Relaxed structures: MgAl2SnO6

Biaxial strain was applied to MgAl2SnO6 in the (0001) plane. Positive strain is tensile. Indices refer to the conventional cell of the ordered crystal (P-3m1). The atoms and the rest of the lattice relaxed, so that the only stress is the imposed one.

MgAl2SnO6 (P-3m1), -1% biaxial strain in the (0001) plane, relaxed in PBE+D3(BJ) (VASP):
{"group": "P-3m1", "cell": {"a": 3.069, "c": 13.728}, "sites": [["Al", "2d", "1/3", "2/3", 0.7954], ["Mg", "1a", 0, 0, 0], ["O", "2c", 0, 0, 0.2453], ["O", "2d", "1/3", "2/3", 0.5785], ["O", "2d", "1/3", "2/3", 0.9194], ["Sn", "1b", 0, 0, 0.5]]}

MgAl2SnO6 (P-3m1), -2% biaxial strain in the (0001) plane, relaxed in PBE+D3(BJ) (VASP):
{"group": "P-3m1", "cell": {"a": 3.038, "c": 13.893}, "sites": [["Al", "2d", "1/3", "2/3", 0.7974], ["Mg", "1a", 0, 0, 0], ["O", "2c", 0, 0, 0.2439], ["O", "2d", "1/3", "2/3", 0.5788], ["O", "2d", "1/3", "2/3", 0.9198], ["Sn", "1b", 0, 0, 0.5]]}

MgAl2SnO6 (P-3m1), -3% biaxial strain in the (0001) plane, relaxed in PBE+D3(BJ) (VASP):
{"group": "P-3m1", "cell": {"a": 3.007, "c": 14.039}, "sites": [["Al", "2d", "1/3", "2/3", 0.799], ["Mg", "1a", 0, 0, 0], ["O", "2c", 0, 0, 0.2429], ["O", "2d", "1/3", "2/3", 0.5791], ["O", "2d", "1/3", "2/3", 0.9201], ["Sn", "1b", 0, 0, 0.5]]}

MgAl2SnO6 (P-3m1), -3% biaxial strain in the (0001) plane, other dimensions held, relaxed in PBE+D3(BJ) (VASP):
{"group": "P-3m1", "cell": {"a": 3.007, "c": 13.541}, "sites": [["Al", "2d", "1/3", "2/3", 0.7928], ["Mg", "1a", 0, 0, 0], ["O", "2c", 0, 0, 0.2496], ["O", "2d", "1/3", "2/3", 0.5813], ["O", "2d", "1/3", "2/3", 0.918], ["Sn", "1b", 0, 0, 0.5]]}
